Crystal record: InGa3B2Sb6 (P3m1)

This crystal was modelled from InGa3B2N6 (P3m1; itself made from GaN by substitution) by replacing N by Sb.

Method
We optimised the atoms and lattice with plane-wave PBEsol in VASP, keeping the symmetry. For comparison we relaxed it with the machine-learned potential PET-OMAD-S.

Computing times, on virtual CPUs of a shared server
Method | k-points | One run
PBEsol (VASP) | 8×8×2 | 2.1 min on 2 CPUs
PET-OMAD-S | n/a | under 1 s on 1 CPU
One run is the wall time to compute the 12-atom cell from scratch, at fixed geometry with those k-points, plus any analysis of its bands, orbitals and charges, which differs between methods.

Structure
data_InGa3B2Sb6
_symmetry_space_group_name_H-M 'P3m1'
_symmetry_Int_Tables_number 156
_cell_length_a 4.124
_cell_length_b 4.124
_cell_length_c 20.906
_cell_angle_alpha 90
_cell_angle_beta 90
_cell_angle_gamma 120
loop_
_atom_site_label
_atom_site_fract_x
_atom_site_fract_y
_atom_site_fract_z
B1 0 0 0.3222
B2 0 0 0.006
Sb1 0.3333 0.6667 0.2904
Sb2 0 0 0.1163
Sb3 0.3333 0.6667 0.6273
Sb4 0 0 0.4316
Sb5 0.3333 0.6667 0.9743
Sb6 0 0 0.8005
Ga1 0.3333 0.6667 0.1641
Ga2 0 0 0.6748
Ga3 0.3333 0.6667 0.848
In1 0.3333 0.6667 0.4946

In has 4 Sb at 2.72 to 2.77 Å; Ga has 4 Sb at 2.58 to 2.64 Å; B has 4 Sb at 2.29 to 2.47 Å.

Stability
At 0 K, PET-OMAD-S finds a vibration that is very soft or unstable. In PBEsol it is unstable against its elements.

Properties
Formation energy (eV/atom): PBEsol gives 0.243, PET-OMAD-S gives 0.220
Volume per atom (Å³): PBEsol gives 25.66, PET-OMAD-S gives 25.52
Bulk modulus (GPa): PET-OMAD-S gives 57

It has no band gap in PBEsol. Local-orbital optB88-vdW in the program SIESTA disagrees on the volume per atom, giving 27.47 Å³.